Relaxed structures: TiTaWSi6

A uniaxial stress strained TiTaWSi6 along [001]. Positive strain is tensile. Indices refer to the conventional cell of the ordered crystal (P2). The atoms and the rest of the lattice relaxed, so that the only stress is the imposed one.

TiTaWSi6 (P2), -3% uniaxial strain along [001], relaxed in r2SCAN (VASP):
{"group": "P2", "cell": {"a": 4.574, "b": 6.527, "c": 4.69, "beta": 119.0}, "sites": [["Si", "2e", 0.1537, 0.997, 0.3096], ["Si", "2e", 0.1631, 0.3337, 0.8416], ["Si", "2e", 0.3267, 0.6693, 0.1612], ["Ta", "1d", 0.5, 0.3324, 0.5], ["Ti", "1c", 0.5, 0.0013, 0], ["W", "1b", 0, 0.6662, 0.5]]}

TiTaWSi6 (P2), -3% uniaxial strain along [001], relaxed in PBEsol (VASP):
{"group": "P2", "cell": {"a": 4.557, "b": 6.522, "c": 4.678, "beta": 118.99}, "sites": [["Si", "2e", 0.1553, 0.9972, 0.3122], ["Si", "2e", 0.1643, 0.3333, 0.8416], ["Si", "2e", 0.3276, 0.6695, 0.1612], ["Ta", "1d", 0.5, 0.3329, 0.5], ["Ti", "1c", 0.5, 0.0011, 0], ["W", "1b", 0, 0.6659, 0.5]]}

TiTaWSi6 (P2), -1.5% uniaxial strain along [001], relaxed in r2SCAN (VASP):
{"group": "P2", "cell": {"a": 4.645, "b": 6.511, "c": 4.696, "beta": 119.4}, "sites": [["Si", "2e", 0.1536, 0.997, 0.3095], ["Si", "2e", 0.1618, 0.3335, 0.8406], ["Si", "2e", 0.3262, 0.6694, 0.161], ["Ta", "1d", 0.5, 0.332, 0.5], ["Ti", "1c", 0.5, 0.0015, 0], ["W", "1b", 0, 0.6667, 0.5]]}

TiTaWSi6 (P2), -1.5% uniaxial strain along [001], relaxed in PBEsol (VASP):
{"group": "P2", "cell": {"a": 4.627, "b": 6.507, "c": 4.684, "beta": 119.41}, "sites": [["Si", "2e", 0.1552, 0.9972, 0.3122], ["Si", "2e", 0.1631, 0.3331, 0.8406], ["Si", "2e", 0.3272, 0.6697, 0.1611], ["Ta", "1d", 0.5, 0.3325, 0.5], ["Ti", "1c", 0.5, 0.0014, 0], ["W", "1b", 0, 0.6664, 0.5]]}

TiTaWSi6 (P2), +1.5% uniaxial strain along [001], relaxed in r2SCAN (VASP):
{"group": "P2", "cell": {"a": 4.712, "b": 6.482, "c": 4.739, "beta": 119.16}, "sites": [["Si", "2e", 0.1562, 0.9971, 0.8463], ["Si", "2e", 0.1645, 0.6695, 0.3246], ["Si", "2e", 0.3205, 0.333, 0.1596], ["Ta", "1b", 0, 0.3314, 0.5], ["Ti", "1d", 0.5, 0.0016, 0.5], ["W", "1c", 0.5, 0.6677, 0]]}

TiTaWSi6 (P2), +1.5% uniaxial strain along [001], relaxed in PBEsol (VASP):
{"group": "P2", "cell": {"a": 4.699, "b": 6.477, "c": 4.721, "beta": 119.19}, "sites": [["Si", "2e", 0.1572, 0.9972, 0.8446], ["Si", "2e", 0.1656, 0.6698, 0.326], ["Si", "2e", 0.3221, 0.3327, 0.1611], ["Ta", "1b", 0, 0.3317, 0.5], ["Ti", "1d", 0.5, 0.0015, 0.5], ["W", "1c", 0.5, 0.6675, 0]]}

TiTaWSi6 (P2), +3% uniaxial strain along [001], relaxed in r2SCAN (VASP):
{"group": "P2", "cell": {"a": 4.722, "b": 6.468, "c": 4.755, "beta": 118.34}, "sites": [["Si", "2e", 0.1565, 0.9971, 0.8461], ["Si", "2e", 0.1641, 0.6696, 0.3237], ["Si", "2e", 0.32, 0.3329, 0.1584], ["Ta", "1b", 0, 0.3311, 0.5], ["Ti", "1d", 0.5, 0.0016, 0.5], ["W", "1c", 0.5, 0.6682, 0]]}

TiTaWSi6 (P2), +3% uniaxial strain along [001], relaxed in PBEsol (VASP):
{"group": "P2", "cell": {"a": 4.708, "b": 6.464, "c": 4.735, "beta": 118.36}, "sites": [["Si", "2e", 0.1575, 0.9972, 0.8444], ["Si", "2e", 0.1653, 0.6699, 0.3253], ["Si", "2e", 0.3217, 0.3325, 0.1601], ["Ta", "1b", 0, 0.3313, 0.5], ["Ti", "1d", 0.5, 0.0015, 0.5], ["W", "1c", 0.5, 0.668, 0]]}

TiTaWSi6 (P2), +3% uniaxial strain along [001], other dimensions held, relaxed in r2SCAN (VASP):
{"group": "P2", "cell": {"a": 4.739, "b": 6.497, "c": 4.762, "beta": 118.51}, "sites": [["Si", "2e", 0.1562, 0.997, 0.846], ["Si", "2e", 0.1643, 0.6695, 0.3242], ["Si", "2e", 0.3201, 0.3332, 0.1586], ["Ta", "1b", 0, 0.3311, 0.5], ["Ti", "1d", 0.5, 0.0015, 0.5], ["W", "1c", 0.5, 0.6682, 0]]}

TiTaWSi6 (P2), +3% uniaxial strain along [001], other dimensions held, relaxed in PBEsol (VASP):
{"group": "P2", "cell": {"a": 4.726, "b": 6.492, "c": 4.744, "beta": 118.55}, "sites": [["Si", "2e", 0.1573, 0.9971, 0.8444], ["Si", "2e", 0.1655, 0.6697, 0.3257], ["Si", "2e", 0.3218, 0.3328, 0.1602], ["Ta", "1b", 0, 0.3314, 0.5], ["Ti", "1d", 0.5, 0.0015, 0.5], ["W", "1c", 0.5, 0.668, 0]]}
